Relaxed structures: Sc3Zr

One point defect at a time was put into Sc3Zr: Zr vacancy; N interstitial. The perfect cell has 32 atoms. Its lattice was held, and the atoms relaxed.

Sc3Zr (C2/m), relaxed in r2SCAN:
{"group": "C2/m", "cell": {"a": 6.521, "b": 6.521, "c": 9.651, "beta": 109.74}, "sites": [["Sc", "4e", 0.25, 0.25, 0], ["Sc", "4h", 0, 0.2499, 0.5], ["Sc", "4i", 0.1259, 0, 0.2519], ["Zr", "4i", 0.1242, 0.5, 0.2479]]}

Sc3Zr (C2/m), relaxed in PBEsol:
{"group": "C2/m", "cell": {"a": 6.387, "b": 6.387, "c": 9.505, "beta": 109.63}, "sites": [["Sc", "4e", 0.25, 0.25, 0], ["Sc", "4h", 0, 0.2499, 0.5], ["Sc", "4i", 0.125, 0, 0.2504], ["Zr", "4i", 0.1247, 0.5, 0.2493]]}

Sc3Zr (C2/m), relaxed in r2SCAN+SOC:
{"group": "C2/m", "cell": {"a": 6.519, "b": 6.519, "c": 9.651, "beta": 109.74}, "sites": [["Sc", "4e", 0.25, 0.25, 0], ["Sc", "4h", 0, 0.2499, 0.5], ["Sc", "4i", 0.1261, 0, 0.2522], ["Zr", "4i", 0.1241, 0.5, 0.2476]]}

A neutral Zr vacancy in Sc3Zr (C2/m), 32-atom cell, relaxed in r2SCAN:
31
Lattice="0 -9.2218 0 9.2218 0 0 -2.3054 -2.3054 9.0835" pbc="T T T"
Sc 6.928 -9.174 0.029
Sc 6.92 -4.652 0.016
Sc 0.047 -2.294 0.029
Sc 4.57 -2.302 0.016
Sc 4.614 -4.608 2.248
Sc -0.001 -9.223 2.268
Sc 4.613 -9.223 2.259
Zr 2.328 -6.894 2.32
Zr 6.899 -6.898 2.299
Sc -0.002 -4.609 2.259
Zr 2.324 -2.322 2.299
Zr 6.889 -2.333 2.289
Sc 2.322 -9.219 4.529
Sc 6.899 -9.221 4.532
Sc 4.609 -6.964 4.514
Sc 0.003 -6.9 4.529
Sc 2.258 -4.613 4.514
Sc 6.962 -4.613 4.517
Sc 0.001 -2.323 4.532
Sc 4.609 -2.26 4.517
Zr 0 -9.222 6.816
Zr 4.602 -9.216 6.844
Sc 2.244 -6.978 6.8
Sc 6.978 -6.973 6.8
Zr 0.005 -4.62 6.844
Sc 2.249 -2.244 6.8
Sc 6.973 -2.249 6.796
Sc 2.309 -9.225 9.075
Sc 6.914 -9.234 9.075
Sc -0.003 -6.913 9.075
Sc -0.012 -2.308 9.075

A neutral Zr vacancy in Sc3Zr (C2/m), 32-atom cell, relaxed in PBEsol:
31
Lattice="0 -9.033 0 9.033 0 0 -2.2582 -2.2582 8.9528" pbc="T T T"
Sc 6.781 -8.99 0.031
Sc 6.775 -4.553 0.023
Sc 0.043 -2.252 0.031
Sc 4.48 -2.258 0.023
Sc 0.001 -9.032 2.232
Sc 4.517 -9.035 2.224
Sc -0.002 -4.516 2.224
Sc 4.518 -4.515 2.208
Zr 2.275 -6.758 2.281
Zr 6.761 -6.759 2.261
Zr 2.274 -2.272 2.261
Zr 6.755 -2.278 2.266
Sc 4.514 -6.823 4.447
Sc 2.21 -4.519 4.447
Sc 6.821 -4.517 4.45
Sc 4.516 -2.212 4.45
Sc 2.274 -9.028 4.469
Sc 6.759 -9.033 4.469
Sc 0.004 -6.759 4.469
Sc 0 -2.274 4.469
Zr -0.002 -9.035 6.715
Zr 4.514 -9.031 6.73
Sc 2.214 -6.819 6.708
Sc 6.82 -6.818 6.709
Zr 0.002 -4.519 6.73
Sc 2.215 -2.213 6.709
Sc 6.816 -2.217 6.706
Sc 2.262 -9.031 8.945
Sc 6.77 -9.042 8.945
Sc 0.002 -6.771 8.945
Sc -0.009 -2.262 8.945

A neutral Zr vacancy in Sc3Zr (C2/m), 32-atom cell, relaxed in r2SCAN+SOC:
31
Lattice="0 -9.2198 0 9.2198 0 0 -2.3049 -2.3049 9.0836" pbc="T T T"
Sc 6.927 -9.171 0.029
Sc 6.92 -4.65 0.014
Sc 0.049 -2.293 0.029
Sc 4.569 -2.3 0.014
Sc -0.001 -9.221 2.267
Sc 4.612 -9.221 2.26
Zr 2.329 -6.891 2.319
Zr 6.897 -6.895 2.298
Sc -0.001 -4.608 2.26
Sc 4.613 -4.607 2.25
Zr 2.325 -2.322 2.298
Zr 6.887 -2.332 2.287
Sc 2.321 -9.217 4.528
Sc 6.898 -9.219 4.53
Sc 4.608 -6.963 4.515
Sc 0.002 -6.898 4.528
Sc 2.257 -4.612 4.515
Sc 6.96 -4.612 4.518
Sc 0.001 -2.322 4.53
Sc 4.608 -2.259 4.518
Zr 0 -9.22 6.815
Zr 4.6 -9.215 6.848
Sc 2.241 -6.979 6.8
Sc 6.978 -6.974 6.799
Zr 0.005 -4.619 6.848
Sc 2.246 -2.242 6.799
Sc 6.972 -2.248 6.796
Sc 2.307 -9.224 9.077
Sc 6.913 -9.232 9.076
Sc -0.004 -6.913 9.077
Sc -0.012 -2.307 9.076

A neutral N interstitial in Sc3Zr (C2/m), 32-atom cell, relaxed in r2SCAN:
{"group": "C2/m", "cell": {"a": 13.042, "b": 13.042, "c": 9.651, "beta": 109.74}, "sites": [["N", "2a", 0, 0, 0], ["Sc", "4h", 0, 0.1238, 0.5], ["Sc", "4h", 0, 0.373, 0.5], ["Sc", "4i", 0.0606, 0, 0.2422], ["Sc", "4i", 0.0637, 0.5, 0.2532], ["Sc", "8j", 0.1195, 0.1197, 0.9997], ["Sc", "8j", 0.127, 0.3737, 0.0008], ["Sc", "8j", 0.1872, 0.2502, 0.7477], ["Sc", "8j", 0.2476, 0.125, 0.4963], ["Zr", "4i", 0.1771, 0.5, 0.7476], ["Zr", "4i", 0.1948, 0, 0.7444], ["Zr", "8j", 0.0629, 0.2596, 0.2529]]}

A neutral N interstitial in Sc3Zr (C2/m), 32-atom cell, relaxed in PBEsol:
{"group": "C2/m", "cell": {"a": 12.775, "b": 12.775, "c": 9.505, "beta": 109.63}, "sites": [["N", "2a", 0, 0, 0], ["Sc", "4h", 0, 0.1245, 0.5], ["Sc", "4h", 0, 0.3738, 0.5], ["Sc", "4i", 0.0606, 0, 0.243], ["Sc", "4i", 0.0631, 0.5, 0.2523], ["Sc", "8j", 0.1208, 0.1208, 0.9997], ["Sc", "8j", 0.1259, 0.3744, 0.0008], ["Sc", "8j", 0.1875, 0.25, 0.7496], ["Sc", "8j", 0.2484, 0.1252, 0.4968], ["Zr", "4i", 0.1791, 0.5, 0.7476], ["Zr", "4i", 0.1928, 0, 0.7433], ["Zr", "8j", 0.0634, 0.2576, 0.2542]]}

A neutral N interstitial in Sc3Zr (C2/m), 32-atom cell, relaxed in r2SCAN+SOC:
{"group": "C2/m", "cell": {"a": 13.039, "b": 13.039, "c": 9.651, "beta": 109.74}, "sites": [["N", "2a", 0, 0, 0], ["Sc", "4h", 0, 0.1237, 0.5], ["Sc", "4h", 0, 0.373, 0.5], ["Sc", "4i", 0.0607, 0, 0.2422], ["Sc", "4i", 0.0638, 0.5, 0.2535], ["Sc", "8j", 0.1194, 0.1197, 0.9993], ["Sc", "8j", 0.1269, 0.3736, 0.001], ["Sc", "8j", 0.1873, 0.2502, 0.7476], ["Sc", "8j", 0.2476, 0.1249, 0.4963], ["Zr", "4i", 0.177, 0.5, 0.7479], ["Zr", "4i", 0.1951, 0, 0.7448], ["Zr", "8j", 0.0628, 0.2597, 0.2531]]}
